Computed properties of ScNi6C2S2 (Pm)

This crystal was modelled from ScRh6C2Te2 (Pm; itself made from ScRh6P4 by substitution) by replacing Rh by Ni, then replacing Te by S.

PBEsol: plane-wave DFT, gave the structure
PET-OMat-S: machine-learned potential, relaxed for itself

Computing times, on virtual CPUs of a shared Intel Xeon (Granite Rapids) server
Method | k-points | One run
PBEsol | 6×9×5 | 2.6 min on 2 CPUs
r2SCAN | 6×9×5 | 4.6 min on 2 CPUs
PET-OMat-S | n/a | under 1 s on 1 CPU
One run is the wall time to compute the 11-atom cell from scratch, at fixed geometry with those k-points, plus any analysis of its bands, orbitals and charges, which differs between methods.

The density of states is a broadened average over interpolated bands, and can be 20% or more from the value at the Fermi level itself. The properties listed below are for a state with no moment on Ni. The formation energy's elemental references include diamond-cubic C and the S8 molecule. The k-mesh alone can make changes of about 3% in the density of states, so its trend here is hardly resolved.

Property | Method and value
Formation energy (eV/atom) | PBEsol gives −0.254, PET-OMat-S gives −0.191
Volume per atom (Å³) | PBEsol gives 12.73, PET-OMat-S gives 13.44
Bulk modulus (GPa) | PET-OMat-S gives 78
Density of states within 0.4 eV of E_F (states/eV per atom) | PBEsol gives 0.55

It has no band gap in PBEsol, and the states at the Fermi level are mainly Ni d.

At 0 K, PET-OMat-S finds no imaginary vibration in a supercell of 44 atoms.

data_ScNi6C2S2
_symmetry_space_group_name_H-M 'Pm'
_symmetry_Int_Tables_number 6
_cell_length_a 6.176
_cell_length_b 3.523
_cell_length_c 6.78
_cell_angle_alpha 90
_cell_angle_beta 108.26
_cell_angle_gamma 90
loop_
_atom_site_label
_atom_site_fract_x
_atom_site_fract_y
_atom_site_fract_z
C1 0.3579 0 0.5264
C2 0.7412 0.5 0.7504
Sc1 0.9865 0 0.0179
Ni1 0.3143 0 0.7996
Ni2 0.6846 0 0.6322
Ni3 0.0465 0 0.4362
Ni4 0.4151 0.5 0.5962
Ni5 0.9994 0.5 0.6782
Ni6 0.624 0.5 0.9685
S1 0.8799 0.5 0.2649
S2 0.2839 0.5 0.9964